Relaxed structures: Sr2CuWO6

In Sr2CuWO6, a fraction x of the Sr atoms was replaced by Ba. Every composition used one cell of 10 atoms with 2 of these sites, and the atoms and the lattice relaxed.

Sr2CuWO6 (I4/m), spin-polarized, relaxed in vdW-DF-cx (SIESTA) (doubtful):
{"group": "I4/m", "cell": {"a": 5.514, "c": 8.129}, "sites": [["Cu", "2b", 0, 0, 0.5], ["O", "4e", 0, 0, 0.2376], ["O", "8h", 0.1973, 0.2879, 0], ["Sr", "4d", 0, 0.5, 0.25], ["W", "2a", 0, 0, 0]]}

BaSrCuWO6 (I-4), spin-polarized, relaxed in vdW-DF-cx (SIESTA) (doubtful):
{"group": "I-4", "cell": {"a": 5.649, "c": 8.059}, "sites": [["Ba", "2d", 0, 0.5, 0.75], ["Cu", "2b", 0, 0, 0.5], ["O", "4e", 0, 0, 0.2396], ["O", "8g", 0.2198, 0.2613, 0.006], ["Sr", "2c", 0, 0.5, 0.25], ["W", "2a", 0, 0, 0]]}

Ba2CuWO6 (I4/m), spin-polarized, relaxed in PBE (VASP):
{"group": "I4/m", "cell": {"a": 5.584, "c": 8.923}, "sites": [["Ba", "4d", 0, 0.5, 0.25], ["Cu", "2b", 0, 0, 0.5], ["O", "4e", 0, 0, 0.2168], ["O", "8h", 0.2357, 0.2571, 0], ["W", "2a", 0, 0, 0]]}
